Relaxed structures: Ru3CoNi2Al6

One point defect at a time was put into Ru3CoNi2Al6: Al vacancy (next to 6 Al, 2 Co, 4 Ni and 2 Ru); Co-on-Al antisite (next to 6 Al, 4 Ni and 4 Ru); Ru vacancy (next to 8 Al, 1 Ni and 5 Ru). The perfect cell has 24 atoms. Its lattice was held, and the atoms relaxed.

A neutral Al vacancy (next to 6 Al, 2 Co, 4 Ni and 2 Ru) in Ru3CoNi2Al6 (Amm2), 24-atom cell, relaxed in r2SCAN:
23
Lattice="0 5.8707 0 5.937 0 0 2.9685 -2.9353 -8.6063" pbc="T T T"
Al 2.968 -1.452 -7.211
Al 5.937 -1.468 -7.235
Al 2.968 1.461 -7.218
Al 5.937 1.477 -7.214
Ru 4.467 -0.008 -5.76
Ru 7.407 -0.008 -5.76
Ru 4.457 2.941 -5.785
Ru 7.417 2.941 -5.785
Al 2.968 -1.439 -4.266
Al 2.968 1.422 -4.271
Al 5.937 1.459 -4.258
Al 5.937 4.394 -4.207
Co 1.49 0.016 -2.799
Co 4.447 0.016 -2.799
Ru 1.542 2.888 -2.764
Ru 4.395 2.888 -2.764
Al 5.937 4.423 -1.465
Al 5.937 1.437 -1.44
Al 2.968 4.484 -1.441
Ni 1.478 0.022 -0.059
Ni 4.459 0.022 -0.059
Ni 1.51 2.937 -0.031
Ni 4.427 2.937 -0.031

A neutral Al vacancy (next to 6 Al, 2 Co, 4 Ni and 2 Ru) in Ru3CoNi2Al6 (Amm2), 24-atom cell, relaxed in PBEsol:
23
Lattice="0 5.8588 0 5.9296 0 0 2.9648 -2.9294 -8.5957" pbc="T T T"
Al 2.965 -1.451 -7.208
Al 5.93 -1.465 -7.239
Al 2.965 1.459 -7.217
Al 5.93 1.474 -7.21
Ru 4.461 -0.009 -5.757
Ru 7.398 -0.009 -5.757
Ru 4.452 2.936 -5.772
Ru 7.407 2.936 -5.772
Al 2.965 -1.435 -4.255
Al 2.965 1.417 -4.263
Al 5.93 1.451 -4.251
Al 5.93 4.391 -4.2
Co 1.494 0.022 -2.791
Co 4.436 0.022 -2.791
Ru 1.539 2.878 -2.76
Ru 4.39 2.878 -2.76
Al 5.93 4.416 -1.459
Al 5.93 1.433 -1.43
Al 2.965 4.472 -1.435
Ni 1.483 0.025 -0.058
Ni 4.447 0.025 -0.058
Ni 1.51 2.928 -0.036
Ni 4.42 2.928 -0.036

A neutral Co-on-Al antisite (next to 6 Al, 4 Ni and 4 Ru) in Ru3CoNi2Al6 (Amm2), 24-atom cell, spin-polarized, relaxed in r2SCAN:
24
Lattice="0 5.8707 0 5.937 0 0 2.9685 -2.9353 -8.6063" pbc="T T T"
Ni 4.452 0.002 -8.605
Ni 7.421 0.002 -8.605
Al 2.968 -1.462 -7.207
Co 5.937 -1.469 -7.249
Al 2.968 1.465 -7.183
Al 5.937 1.464 -7.209
Ru 4.466 -0.011 -5.767
Ru 7.408 -0.011 -5.767
Ru 4.467 2.949 -5.801
Ru 7.407 2.949 -5.801
Al 2.968 -1.451 -4.273
Al 5.937 -1.45 -4.256
Al 2.969 1.448 -4.269
Al 5.937 1.452 -4.272
Co 1.487 0.001 -2.807
Co 4.45 0.001 -2.807
Ru 1.486 2.932 -2.801
Ru 4.451 2.932 -2.801
Al 2.968 1.437 -1.421
Al 5.937 1.434 -1.443
Al 2.968 4.436 -1.442
Al 5.937 4.433 -1.427
Ni 1.481 0 -0.032
Ni 4.456 0 -0.032

A neutral Co-on-Al antisite (next to 6 Al, 4 Ni and 4 Ru) in Ru3CoNi2Al6 (Amm2), 24-atom cell, spin-polarized, relaxed in PBEsol:
24
Lattice="0 5.8588 0 5.9296 0 0 2.9648 -2.9294 -8.5957" pbc="T T T"
Ni 4.434 0.013 -8.593
Ni 7.426 0.013 -8.593
Al 2.965 -1.461 -7.215
Co 5.93 -1.468 -7.216
Al 2.965 1.463 -7.18
Al 5.93 1.461 -7.219
Ru 4.464 -0.016 -5.776
Ru 7.395 -0.016 -5.776
Ru 4.466 2.946 -5.803
Ru 7.393 2.946 -5.803
Al 2.965 -1.45 -4.273
Al 5.93 -1.447 -4.257
Al 2.965 1.443 -4.257
Al 5.93 1.447 -4.271
Co 1.493 0.005 -2.804
Co 4.437 0.005 -2.804
Ru 1.487 2.921 -2.799
Ru 4.442 2.921 -2.799
Al 2.965 1.444 -1.352
Al 5.93 1.43 -1.438
Al 2.965 4.427 -1.437
Al 5.93 4.425 -1.433
Ni 1.468 5.848 -0.026
Ni 4.461 5.848 -0.026

A neutral Ru vacancy (next to 8 Al, 1 Ni and 5 Ru) in Ru3CoNi2Al6 (Amm2), 24-atom cell, relaxed in r2SCAN:
23
Lattice="0 5.8707 0 5.937 0 0 2.9685 -2.9353 -8.6063" pbc="T T T"
Ni 4.453 0 -8.584
Al 2.994 -1.491 -7.178
Al 5.912 -1.491 -7.178
Al 2.994 1.491 -7.178
Al 5.912 1.491 -7.178
Ru 7.421 0 -5.782
Ru 7.421 2.935 -5.799
Ru 4.453 0 -5.749
Al 2.949 -1.44 -4.277
Al 5.957 -1.44 -4.277
Al 2.949 1.44 -4.277
Al 5.957 1.44 -4.277
Co 1.484 0 -2.809
Co 4.453 0 -2.824
Ru 1.484 2.935 -2.81
Ru 4.453 2.935 -2.845
Al 2.969 1.439 -1.441
Al 5.936 1.439 -1.441
Al 2.969 4.432 -1.441
Al 5.936 4.432 -1.441
Ni 1.484 0 -0.059
Ni 4.453 0 -0.027
Ni 4.453 2.935 -0.01

A neutral Ru vacancy (next to 8 Al, 1 Ni and 5 Ru) in Ru3CoNi2Al6 (Amm2), 24-atom cell, relaxed in PBEsol:
23
Lattice="0 5.8588 0 5.9296 0 0 2.9648 -2.9294 -8.5957" pbc="T T T"
Ni 4.447 0 -8.575
Al 2.994 -1.491 -7.169
Al 5.901 -1.491 -7.169
Al 2.994 1.491 -7.169
Al 5.901 1.491 -7.169
Ru 7.412 0 -5.777
Ru 7.412 2.929 -5.786
Ru 4.447 0 -5.743
Al 2.95 -1.44 -4.272
Al 5.944 -1.44 -4.272
Al 2.95 1.44 -4.272
Al 5.944 1.44 -4.272
Co 1.482 0 -2.808
Co 4.447 0 -2.824
Ru 1.482 2.929 -2.808
Ru 4.447 2.929 -2.836
Al 2.965 1.432 -1.439
Al 5.929 1.432 -1.439
Al 2.965 4.427 -1.439
Al 5.929 4.427 -1.439
Ni 1.482 0 -0.06
Ni 4.447 0 -0.021
Ni 4.447 2.929 -0.009
